Hexagonal Nb2CdC from first principles

Nb2CdC was modelled from Ti2CdC (P63/mmc) by replacing Ti by Nb.

Method
The geometry is from r2SCAN (our DFT code, 500 eV cutoff) under symmetry constraints. Values from the hybrid HSE06 (our DFT code) and PBEsol (our DFT code) follow a separate relaxation.

Computing times, on virtual CPUs of a shared AMD EPYC server
Method | k-points | One run
r2SCAN (our DFT code) | 13×13×3 | 50 s on 1 CPU
PBEsol (our DFT code) | 13×13×3 | 35 s on 1 CPU
rSCAN (VASP) | 13×13×3 | not given
HSE06 (our DFT code) | 11×11×3 | 49 s on 6 CPUs
PBEsol+DMFT (w2dynamics) | 16×16×4 | not given
One run is the wall time to compute the 8-atom cell from scratch, at fixed geometry with those k-points, plus any analysis of its bands, orbitals and charges, which differs between methods. DMFT's k-points and times are for primitive cells, which can have fewer atoms, and one run covers its bands and all the iterations of its loop.

The formation energy's elemental references include diamond-cubic C. The resistivity is only the part that phonons cause in a perfect, ordered crystal, by the Boltzmann equation with harmonic phonons and no thermal expansion. In tests, half of 74 compounds measured 1.1 to 2 times r2SCAN's value, or 1.2 to 2.1 times PBEsol's, in part from their defects. A quarter measured more, carbides often several times as much, and a few about a third less than was computed. The mean over directions is the inverse of the mean conductivity, and is near a polycrystal's value. HSE06 tends to make a metal's bands too wide and its moments too large, so a GGA is often nearer to measurement.

Structure
The crystal is hexagonal (P63/mmc). Its primitive cell in fractional coordinates:
a, b, c = 3.158, 3.158, 14.619 Å; α, β, γ = 90°, 90°, 120°
C 0 0 0
C 0 0 0.5
Nb 0.3333 0.6667 0.5813
Nb 0.6667 0.3333 0.4187
Nb 0.6667 0.3333 0.0813
Nb 0.3333 0.6667 0.9187
Cd 0.3333 0.6667 0.25
Cd 0.6667 0.3333 0.75

Stability
At 0 K, r2SCAN finds no imaginary vibration in a supercell of 400 atoms.

Properties
Formation energy (eV/atom): r2SCAN gives −0.434, HSE06 gives −0.468, PBEsol gives −0.410
Volume per atom (Å³): r2SCAN gives 15.79, HSE06 gives 15.64, PBEsol gives 15.41
Resistivity from phonons at 300 K (mean over directions), in μΩ cm: r2SCAN gives 50.3, PBEsol gives 43.6
Bulk modulus (GPa): PBEsol gives 163

It has no band gap in r2SCAN, and the states at the Fermi level are mainly Nb d. It has none in HSE06 either. Dynamical mean-field theory (PBEsol+DMFT in w2dynamics; U = 3 eV and J = 0.48 eV on Nb d) describes the paramagnet at 600 K. Such results depend on U and J. The paramagnet is a Fermi liquid. It has a mass enhancement of 1.1 and no large unscreened d moment.